Relaxed structures: GaAl3Sb4

In GaAl3Sb4, every Ga atom was replaced by B or In. Each began in the structure of GaAl3Sb4, and the atoms and the lattice relaxed within its symmetry.

BAl3Sb4 (Pmm2), unstable to distortion according to a learned potential, relaxed in PBEsol (VASP):
{"group": "Pmm2", "cell": {"a": 3.929, "b": 5.365, "c": 9.566}, "sites": [["Al", "1b", 0, 0.5, 0.33], ["Al", "1c", 0.5, 0, 0.2131], ["Al", "1d", 0.5, 0.5, 0.8505], ["B", "1a", 0, 0, 0.6425], ["Sb", "1a", 0, 0, 0.4069], ["Sb", "1b", 0, 0.5, 0.6505], ["Sb", "1c", 0.5, 0, 0.7758], ["Sb", "1d", 0.5, 0.5, 0.1307]]}

InAl3Sb4 (Pmm2), unstable to distortion according to a learned potential, relaxed in PBEsol (VASP):
{"group": "Pmm2", "cell": {"a": 4.378, "b": 5.834, "c": 9.016}, "sites": [["Al", "1b", 0, 0.5, 0.3318], ["Al", "1c", 0.5, 0, 0.1678], ["Al", "1d", 0.5, 0.5, 0.833], ["In", "1a", 0, 0, 0.6646], ["Sb", "1a", 0, 0, 0.3386], ["Sb", "1b", 0, 0.5, 0.6462], ["Sb", "1c", 0.5, 0, 0.8683], ["Sb", "1d", 0.5, 0.5, 0.1498]]}

InAl3Sb4 (Pmm2), held on the lattice of GaAl3Sb4, relaxed in PBEsol (VASP):
{"group": "Pmm2", "cell": {"a": 4.513, "b": 5.854, "c": 8.432}, "sites": [["Al", "1b", 0, 0.5, 0.3296], ["Al", "1c", 0.5, 0, 0.1714], ["Al", "1d", 0.5, 0.5, 0.8313], ["In", "1a", 0, 0, 0.6669], ["Sb", "1a", 0, 0, 0.3323], ["Sb", "1b", 0, 0.5, 0.6528], ["Sb", "1c", 0.5, 0, 0.8602], ["Sb", "1d", 0.5, 0.5, 0.1555]]}
